Relaxed structures: Sc2InN3

In Sc2InN3, a fraction x of the In atoms was replaced by Al. Every composition used one cell of 12 atoms with 2 of these sites, and the atoms and the lattice relaxed.

Sc2InN3 (P21/m), relaxed in PBEsol:
{"group": "P2_1/m", "cell": {"a": 5.52, "b": 3.218, "c": 7.846, "beta": 90.49}, "sites": [["In", "2e", 0.0861, 0.25, 0.3294], ["N", "2e", 0.0911, 0.25, 0.8426], ["N", "2e", 0.2608, 0.75, 0.5031], ["N", "2e", 0.4286, 0.25, 0.1633], ["Sc", "2e", 0.2514, 0.75, 0.9992], ["Sc", "2e", 0.4142, 0.25, 0.6674]]}
